YScGe2O7 (C2)

The starting structure is a calculated one from the Alexandria database (agm002366587).

How was it computed?
Structure relaxed by r2SCAN in the program VASP. Also run on that structure: the hybrid HSE06 (VASP). Relaxed separately: PBEsol (VASP).

Computing times, on virtual CPUs of a shared AMD EPYC server
Method | k-points | One run
r2SCAN (VASP) | 5×5×5 | 6.5 min on 2 CPUs
PBEsol (VASP) | 5×5×5 | 4.9 min on 1 CPU
revTPSS (VASP) | 5×5×5 | 7.3 min on 2 CPUs
MS1 (VASP) | 5×5×5 | 10 min on 1 CPU
HSE06 (VASP) | 3×3×3 | 8.9 min on 16 CPUs
HSEsol (VASP) | 3×3×3 | 9.7 min on 16 CPUs
HSE06+BSE (VASP) | 4×4×5 | 13 min on 16 CPUs
One run is the wall time to compute the 11-atom cell from scratch, at fixed geometry with those k-points, plus any analysis of its bands, orbitals and charges, which differs between methods. Semilocal runs correct the energies, forces and stresses of HSE06 (VASP) and HSEsol (VASP) for a coarse k-mesh, and a single run's time leaves them out. The time of a method with +BSE in its name includes its semilocal bands and screening, but not the run whose gap it borrows.

The HSE06 k-mesh is coarse, which can put its gap about 0.05 eV off.

Where are the atoms?
The crystal is monoclinic (C2). Its primitive cell in POSCAR format:
YScGe2O7
1.0
3.4145 -4.4226 0.0042
3.4145 4.4226 0.0042
-0.9852 0 4.7947
O Sc Ge Y
7 1 2 1
Direct
0.7641 0.2359 0.5
0.3008 0.9026 0.2694
0.0974 0.6992 0.7306
0.7548 0.6746 0.2169
0.3254 0.2452 0.7831
0.6021 0.8762 0.7939
0.1238 0.3979 0.2061
0.3897 0.6103 0
0.9346 0.5217 0.4131
0.4783 0.0654 0.5869
0.9991 0.0009 0

Y has 6 O at 2.22 to 2.43 Å; Sc has 6 O at 2.10 to 2.17 Å; Ge has 4 O at 1.75 to 1.77 Å.

What does the calculation predict?
Property | r2SCAN | HSE06 | PBEsol
Band gap (eV) | 4.74 | 5.92 | 4.04
Formation energy (eV/atom) | −2.845 | n/a | −2.684
Volume per atom (Å³) | 13.17 | n/a | 13.05
Bulk modulus (GPa) | 136 | n/a | 131
Harmonic-mean electron mass (m_e) | 0.481 | 0.464 | 0.472
Harmonic-mean hole mass (m_e) | 1.90 | 1.76 | 1.89

In r2SCAN the gap is direct; the valence edge is mainly O p; the conduction edge is mainly O s, Ge s and O p. Excitons were added by the Bethe-Salpeter equation (HSE06+BSE, in VASP), on PBEsol bands moved rigidly to the gap of HSE06. The equation's k-mesh and limited bands can put its refractive index 5% off, or 10% near the absorption edge. HSE06's gap is often 1 to 3 eV too narrow in a wide-gap crystal, and about 1 eV in a thin film, which puts the excitons too low by as much, and an index up to 15% too high. In HSE06+BSE, the mean refractive index at 589 nm is 1.97.

What is known of its stability?
At 0 K, PBEsol finds no imaginary vibration at the zone centre.